Relaxed structures: NiSi3P4

In NiSi3P4, one Si atom in 12 (site 1 of 2) was replaced by Al or Ga. All runs used one cell of 32 atoms, in which the atoms and the lattice relaxed.

Al substituting for Si (site 1 of 2) in NiSi3P4 (I-42m), 1 in 12, relaxed in LDA (VASP):
{"group": "I-4", "cell": {"a": 7.282, "c": 20.735}, "sites": [["Al", "2d", 0, 0.5, 0.75], ["Ni", "8g", 0.2447, 0.2519, 0.3761], ["P", "8g", 0.0086, 0.752, 0.5669], ["P", "8g", 0.009, 0.2491, 0.3149], ["P", "8g", 0.0103, 0.7464, 0.0642], ["P", "8g", 0.011, 0.2448, 0.8179], ["Si", "2a", 0, 0, 0], ["Si", "2b", 0, 0, 0.5], ["Si", "2c", 0, 0.5, 0.25], ["Si", "4e", 0, 0, 0.2474], ["Si", "4f", 0, 0.5, 0.5024], ["Si", "8g", 0.246, 0.2496, 0.1253]]}

Ga substituting for Si (site 1 of 2) in NiSi3P4 (I-42m), 1 in 12, relaxed in LDA (VASP):
{"group": "I-4", "cell": {"a": 7.274, "c": 20.74}, "sites": [["Ga", "2d", 0, 0.5, 0.75], ["Ni", "8g", 0.2444, 0.2528, 0.3762], ["P", "8g", 0.0086, 0.2491, 0.3149], ["P", "8g", 0.009, 0.7468, 0.0643], ["P", "8g", 0.0092, 0.7519, 0.5668], ["P", "8g", 0.0129, 0.2458, 0.8176], ["Si", "2a", 0, 0, 0], ["Si", "2b", 0, 0, 0.5], ["Si", "2c", 0, 0.5, 0.25], ["Si", "4e", 0, 0, 0.2476], ["Si", "4f", 0, 0.5, 0.5022], ["Si", "8g", 0.2472, 0.2486, 0.1255]]}
